Crystal record: Ti3MoCo2Cu2 (P4mm)

The starting structure is that of TiCu (P4/nmm), with 1/4 of the Ti replaced by Mo and 1/2 of the Cu replaced by Co in one ordered arrangement.

How was it computed?
We optimised the atoms and lattice with plane-wave r2SCAN in our DFT code, keeping the symmetry. For comparison we relaxed it with the hybrid HSE06 (our DFT code) and PBEsol (our DFT code).

Computing times, on virtual CPUs of a shared AMD EPYC server
Method | k-points | One run
r2SCAN (our DFT code) | 9×9×7 | 1.8 min on 1 CPU
PBEsol (our DFT code) | 9×9×7 | 50 s on 1 CPU
OFR2 (VASP) | 9×9×7 | not given
r2SCAN (our DFT code, second run) | 9×9×7 | 51 s on 1 CPU
HSE06 (our DFT code) | 7×7×6 | 65 s on 6 CPUs
One run is the wall time to compute the 8-atom cell from scratch, at fixed geometry with those k-points, plus any analysis of its bands, orbitals and charges, which differs between methods.

The properties listed below are for a state with no moment on Co. HSE06 tends to make a metal's bands too wide and its moments too large, so a GGA is often nearer to measurement. The density of states is a broadened average over interpolated bands, and can be 20% or more from the value at the Fermi level itself.

Where are the atoms?
The crystal is tetragonal, P4mm (No. 99), with a = 4.289 Å, c = 5.822 Å. Its sites are Ti 2c (0, 1/2, 0.642), 1b (1/2, 1/2, 0.331); Co 2c (0, 1/2, 0.125); Cu 1b (1/2, 1/2, 0.883), 1a (0, 0, 0.895); Mo 1a (0, 0, 0.356).

What does the calculation predict?
Formation energy (eV/atom): r2SCAN gives −0.060, HSE06 gives 0.070, PBEsol gives −0.137
Volume per atom (Å³): r2SCAN gives 13.39, HSE06 gives 13.38, PBEsol gives 13.15
Bulk modulus (GPa): r2SCAN gives 180, HSE06 gives 180, PBEsol gives 183
Density of states at E_F (states/eV per atom): r2SCAN gives 0.52, HSE06 gives 0.24, PBEsol gives 0.61
Shear modulus (GPa): r2SCAN gives 73, HSE06 gives 86, PBEsol gives 72
Debye temperature from elasticity (K): r2SCAN gives 437, HSE06 gives 473, PBEsol gives 434

It has no band gap in r2SCAN, and the states at the Fermi level are mainly Co d and Ti d. It has none in HSE06 either. The force field EAM disagrees on the shear modulus, giving 42 GPa.

What is known of its stability?
At 0 K, PBEsol finds no imaginary vibration at the zone centre, though the machine-learned potential SevenNet-l3i5 finds it unstable, with imaginary vibration at the zone centre (down to 43i cm⁻¹).